Relaxed structures: AgInSe2

In AgInSe2, one In atom in 7 was replaced by Mg, Ti or Tl. All runs used one cell of 28 atoms, in which the atoms and the lattice relaxed.

AgInSe2 (R-3m), relaxed in HISS:
{"group": "R-3m", "cell": {"a": 3.928, "c": 20.332}, "sites": [["Ag", "3a", 0, 0, 0], ["In", "3b", 0, 0, 0.5], ["Se", "6c", 0, 0, 0.2429]]}

Mg substituting for In in AgInSe2 (R-3m), 1 in 7, relaxed in r2SCAN:
{"group": "R-3", "cell": {"a": 10.47, "c": 19.743}, "sites": [["Ag", "3a", 0, 0, 0], ["Ag", "18f", 0.0446, 0.8067, 0.667], ["In", "18f", 0.0499, 0.8091, 0.167], ["Mg", "3b", 0, 0, 0.5], ["Se", "6c", 0, 0, 0.246], ["Se", "18f", 0.045, 0.8081, 0.4199], ["Se", "18f", 0.0473, 0.8102, 0.9132]]}

Mg substituting for In in AgInSe2 (R-3m), 1 in 7, relaxed in PBEsol:
{"group": "R-3", "cell": {"a": 10.399, "c": 19.272}, "sites": [["Ag", "3a", 0, 0, 0], ["Ag", "18f", 0.0454, 0.8071, 0.667], ["In", "18f", 0.0496, 0.8093, 0.1673], ["Mg", "3b", 0, 0, 0.5], ["Se", "6c", 0, 0, 0.2499], ["Se", "18f", 0.0439, 0.8084, 0.4168], ["Se", "18f", 0.047, 0.8102, 0.9162]]}

Ti substituting for In in AgInSe2 (R-3m), 1 in 7, relaxed in r2SCAN:
{"group": "R-3", "cell": {"a": 10.446, "c": 19.835}, "sites": [["Ag", "3b", 0, 0, 0.5], ["Ag", "18f", 0.0437, 0.2392, 0.1681], ["In", "18f", 0.0481, 0.2378, 0.6664], ["Se", "6c", 0, 0, 0.2517], ["Se", "18f", 0.0464, 0.225, 0.9237], ["Se", "18f", 0.0488, 0.2404, 0.4148], ["Ti", "3a", 0, 0, 0]]}

Ti substituting for In in AgInSe2 (R-3m), 1 in 7, relaxed in PBEsol:
{"group": "R-3", "cell": {"a": 10.368, "c": 19.376}, "sites": [["Ag", "3b", 0, 0, 0.5], ["Ag", "18f", 0.043, 0.2392, 0.1684], ["In", "18f", 0.0486, 0.238, 0.6664], ["Se", "6c", 0, 0, 0.2485], ["Se", "18f", 0.046, 0.2235, 0.9213], ["Se", "18f", 0.0485, 0.2406, 0.4176], ["Ti", "3a", 0, 0, 0]]}

Ti substituting for In in AgInSe2 (R-3m), 1 in 7, relaxed in HSE06:
{"group": "R-3", "cell": {"a": 10.429, "c": 20.03}, "sites": [["Ag", "3b", 0, 0, 0.5], ["Ag", "18f", 0.045, 0.2392, 0.1679], ["In", "18f", 0.0478, 0.2376, 0.6663], ["Se", "6c", 0, 0, 0.2532], ["Se", "18f", 0.0468, 0.2241, 0.925], ["Se", "18f", 0.049, 0.2407, 0.4133], ["Ti", "3a", 0, 0, 0]]}

Tl substituting for In in AgInSe2 (R-3m), 1 in 7, relaxed in r2SCAN (doubtful):
{"group": "R-3", "cell": {"a": 10.543, "c": 19.77}, "sites": [["Ag", "3b", 0, 0, 0.5], ["Ag", "18f", 0.0497, 0.2377, 0.1664], ["In", "18f", 0.0465, 0.238, 0.6669], ["Se", "6c", 0, 0, 0.2532], ["Se", "18f", 0.0442, 0.2359, 0.4129], ["Se", "18f", 0.0476, 0.2474, 0.917], ["Tl", "3a", 0, 0, 0]]}

Tl substituting for In in AgInSe2 (R-3m), 1 in 7, relaxed in PBEsol:
{"group": "R-3", "cell": {"a": 10.487, "c": 19.276}, "sites": [["Ag", "3b", 0, 0, 0.5], ["Ag", "18f", 0.0532, 0.2361, 0.1652], ["In", "18f", 0.0449, 0.2379, 0.6667], ["Se", "6c", 0, 0, 0.2504], ["Se", "18f", 0.0415, 0.2336, 0.4158], ["Se", "18f", 0.0478, 0.2553, 0.9108], ["Tl", "3a", 0, 0, 0]]}

Tl substituting for In in AgInSe2 (R-3m), 1 in 7, relaxed in r2SCAN+D4:
{"group": "R-3", "cell": {"a": 10.495, "c": 19.673}, "sites": [["Ag", "3a", 0, 0, 0], ["Ag", "18f", 0.0496, 0.812, 0.6664], ["In", "18f", 0.0465, 0.8085, 0.1668], ["Se", "6c", 0, 0, 0.247], ["Se", "18f", 0.0446, 0.8084, 0.9132], ["Se", "18f", 0.0479, 0.8013, 0.4171], ["Tl", "3b", 0, 0, 0.5]]}

Tl substituting for In in AgInSe2 (R-3m), 1 in 7, relaxed in HSE06:
{"group": "R-3", "cell": {"a": 10.511, "c": 20.004}, "sites": [["Ag", "3a", 0, 0, 0], ["Ag", "18f", 0.0489, 0.8105, 0.6664], ["In", "18f", 0.0468, 0.809, 0.167], ["Se", "6c", 0, 0, 0.2454], ["Se", "18f", 0.045, 0.8085, 0.911], ["Se", "18f", 0.0474, 0.8031, 0.4201], ["Tl", "3b", 0, 0, 0.5]]}

Tl substituting for In in AgInSe2 (R-3m), 1 in 7, relaxed in HISS:
{"group": "R-3", "cell": {"a": 10.427, "c": 20.304}, "sites": [["Ag", "3a", 0, 0, 0], ["Ag", "18f", 0.0482, 0.81, 0.6663], ["In", "18f", 0.0471, 0.8095, 0.1671], ["Se", "6c", 0, 0, 0.2437], ["Se", "18f", 0.046, 0.809, 0.9091], ["Se", "18f", 0.0484, 0.8055, 0.4229], ["Tl", "3b", 0, 0, 0.5]]}
